Relaxed structures: Mn2ZnTe3

One point defect at a time was put into Mn2ZnTe3: Zn vacancy; Mn-on-Te antisite (next to 3 Mn and 3 Zn); Zn-on-Te antisite (next to 6 Mn). The perfect cell has 24 atoms. Its lattice was held, and the atoms relaxed.

Mn2ZnTe3 (P-3m1), spin-polarized, relaxed in PBEsol (VASP):
{"group": "P-3m1", "cell": {"a": 3.915, "c": 9.963}, "sites": [["Mn", "2d", "1/3", "2/3", 0.1625], ["Te", "1a", 0, 0, 0], ["Te", "2d", "1/3", "2/3", 0.6765], ["Zn", "1b", 0, 0, 0.5]]}

A neutral Zn vacancy in Mn2ZnTe3 (P-3m1), 24-atom cell, spin-polarized, relaxed in PBEsol (VASP):
{"group": "P-3m1", "cell": {"a": 7.831, "c": 9.963}, "sites": [["Mn", "2d", "1/3", "2/3", 0.1669], ["Mn", "6i", 0.1657, 0.3315, 0.8357], ["Te", "1a", 0, 0, 0], ["Te", "2d", "1/3", "2/3", 0.6754], ["Te", "3e", 0, 0.5, 0], ["Te", "6i", 0.1687, 0.3375, 0.3209], ["Zn", "3f", 0, 0.5, 0.5]]}

A neutral Mn-on-Te antisite (next to 3 Mn and 3 Zn) in Mn2ZnTe3 (P-3m1), 24-atom cell, spin-polarized, relaxed in PBEsol (VASP):
{"group": "P3m1", "cell": {"a": 7.831, "c": 9.963}, "sites": [["Mn", "1a", 0, 0, 0.159], ["Mn", "1a", 0, 0, 0.4182], ["Mn", "1b", "1/3", "2/3", 0.8323], ["Mn", "3d", 0.0014, 0.5007, 0.1633], ["Mn", "3d", 0.2424, 0.1212, 0.8098], ["Te", "1b", "1/3", "2/3", 0.308], ["Te", "1c", "2/3", "1/3", 0.0156], ["Te", "3d", 0.1662, 0.3323, 0.9995], ["Te", "3d", 0.3445, 0.1722, 0.3235], ["Te", "3d", 0.5057, 0.0114, 0.6898], ["Zn", "1c", "2/3", "1/3", 0.5075], ["Zn", "3d", 0.1222, 0.2444, 0.6004]]}

A neutral Zn-on-Te antisite (next to 6 Mn) in Mn2ZnTe3 (P-3m1), 24-atom cell, spin-polarized, relaxed in PBEsol (VASP):
{"group": "P-3m1", "cell": {"a": 7.831, "c": 9.963}, "sites": [["Mn", "2d", "1/3", "2/3", 0.164], ["Mn", "6i", 0.1578, 0.3155, 0.8481], ["Te", "2d", "1/3", "2/3", 0.6741], ["Te", "3e", 0, 0.5, 0], ["Te", "6i", 0.1637, 0.3273, 0.3168], ["Zn", "1a", 0, 0, 0], ["Zn", "1b", 0, 0, 0.5], ["Zn", "3f", 0, 0.5, 0.5]]}
